Relaxed structures: CaSnF2I2

In a sheet of CaSnF2I2, every Ca atom was replaced by Ge or Sr. Each began in the structure of CaSnF2I2, and the atoms and the in-plane lattice relaxed within its symmetry.

A sheet of CaSnF2I2, relaxed in LDA (GPAW):
6
Lattice="3.9523 0 0 0 3.9523 0 0 0 18.9593" pbc="T T F"
I 1.976 1.976 6.557
Ca 0 0 8.159
F 1.976 0 9.384
F 0 1.976 9.384
Sn 1.976 1.976 10.819
I 0 0 12.438

A sheet of CaSnF2I2, relaxed in PBEsol (VASP):
6
Lattice="4.001 0 0 0 4.001 0 0 0 18.9593" pbc="T T F"
I 2 2 6.513
Ca 0 0 8.144
F 2 0 9.39
F 0 2 9.39
Sn 2 2 10.837
I 0 0 12.468

A sheet of CaSnF2I2, relaxed in r2SCAN (VASP):
6
Lattice="4.0608 0 0 0 4.0608 0 0 0 18.9593" pbc="T T F"
I 2.03 2.03 6.5
Ca 0 0 8.138
F 2.03 0 9.39
F 0 2.03 9.39
Sn 2.03 2.03 10.841
I 0 0 12.481

A sheet of GeSnF2I2, unstable to distortion according to a learned potential, relaxed in LDA (GPAW):
6
Lattice="3.8873 0 0 0 3.8873 0 0 0 18.789" pbc="T T F"
I 1.944 1.944 6.492
Ge 0 0 7.956
F 1.944 0 9.266
F 0 1.944 9.266
Sn 1.944 1.944 10.727
I 0 0 12.4

A sheet of GeSnF2I2, unstable to distortion according to a learned potential, relaxed in PBEsol (VASP):
6
Lattice="3.9312 0 0 0 3.9312 0 0 0 18.789" pbc="T T F"
I 1.966 1.966 6.455
Ge 0 0 7.935
F 1.966 0 9.271
F 0 1.966 9.271
Sn 1.966 1.966 10.745
I 0 0 12.43

A sheet of SrSnF2I2, unstable to distortion according to a learned potential, relaxed in LDA (GPAW):
6
Lattice="4.0701 0 0 0 4.0701 0 0 0 19.1984" pbc="T T F"
I 2.035 2.035 6.565
Sr 0 0 8.213
F 2.035 0 9.557
F 0 2.035 9.557
Sn 2.035 2.035 10.947
I 0 0 12.479

A sheet of SrSnF2I2, unstable to distortion according to a learned potential, relaxed in PBEsol (VASP):
6
Lattice="4.1191 0 0 0 4.1191 0 0 0 19.1984" pbc="T T F"
I 2.06 2.06 6.513
Sr 0 0 8.192
F 2.06 0 9.563
F 0 2.06 9.563
Sn 2.06 2.06 10.968
I 0 0 12.518

A sheet of SrSnF2I2, unstable to distortion according to a learned potential, relaxed in r2SCAN (VASP):
6
Lattice="4.1805 0 0 0 4.1805 0 0 0 19.1984" pbc="T T F"
I 2.09 2.09 6.511
Sr 0 0 8.193
F 2.09 0 9.558
F 0 2.09 9.558
Sn 2.09 2.09 10.967
I 0 0 12.529

A sheet of SrSnF2I2, held on the lattice of CaSnF2I2, relaxed in LDA (GPAW):
6
Lattice="3.9523 0 0 0 3.9523 0 0 0 18.9593" pbc="T T F"
I 1.976 1.976 6.34
Sr 0 0 8.06
F 1.976 0 9.46
F 0 1.976 9.46
Sn 1.976 1.976 10.9
I 0 0 12.521

A sheet of SrSnF2I2, held on the lattice of CaSnF2I2, relaxed in PBEsol (VASP):
6
Lattice="4.0012 0 0 0 4.0012 0 0 0 18.9593" pbc="T T F"
I 2.001 2.001 6.296
Sr 0 0 8.042
F 2.001 0 9.466
F 0 2.001 9.466
Sn 2.001 2.001 10.92
I 0 0 12.551
